Computed properties of HfV2SiO8 (I-4)

HfV2SiO8 was derived from HfZr2TiO8 (I-4; itself made from HfO2 by substitution) by replacing Ti by Si, then replacing Zr by V.

How was it computed?
PBEsol: plane-wave DFT (Quantum ESPRESSO), gave the structure
PET-OMat-S: machine-learned potential, relaxed for itself

Computing times, on virtual CPUs of a shared server
Method | k-points | One run
PBEsol (Quantum ESPRESSO) | 9×9×9 | 4.5 min on 16 CPUs
PET-OMat-S | n/a | under 1 s on 1 CPU
One run is the wall time to compute the 12-atom cell from scratch, at fixed geometry with those k-points, plus any analysis of its bands, orbitals and charges, which differs between methods.

The density of states is a broadened average over interpolated bands, and can be 20% or more from the value at the Fermi level itself. PBEsol often misses the gap of magnetic compounds like this one. The spins were started parallel, and another order may lie lower.

Where are the atoms?
The crystal is tetragonal (I-4). Its primitive cell in extended XYZ format, in Å:
12
Lattice="-2.3769 -2.3769 4.9972 2.3769 2.3769 4.9972 -2.3769 2.3769 -4.9972" pbc="T T T"
O -1.169 3.192 -1.645
O -1.35 0.755 -0.889
O -0.815 1.208 6.642
O -1.622 -1.027 5.886
O -1.208 -0.815 3.352
O -1.027 1.622 4.108
O -1.562 1.169 1.645
O -0.755 3.404 0.889
Si -2.377 0 2.499
V 0 0 0
V 0 2.377 2.499
Hf 0 0 4.997

What is known of its stability?
At 0 K, PET-OMat-S finds it unstable against strain.

What does the calculation predict?
Property | PBEsol | PET-OMat-S
Formation energy (eV/atom) | −2.712 | n/a
Spin moment per atom (μB) | 0.17 | n/a
Volume per atom (Å³) | 9.41 | 9.98
Density of states within 0.4 eV of E_F (states/eV per atom) | 0.24 | n/a

It has no band gap in PBEsol, and the states at the Fermi level are mainly V d.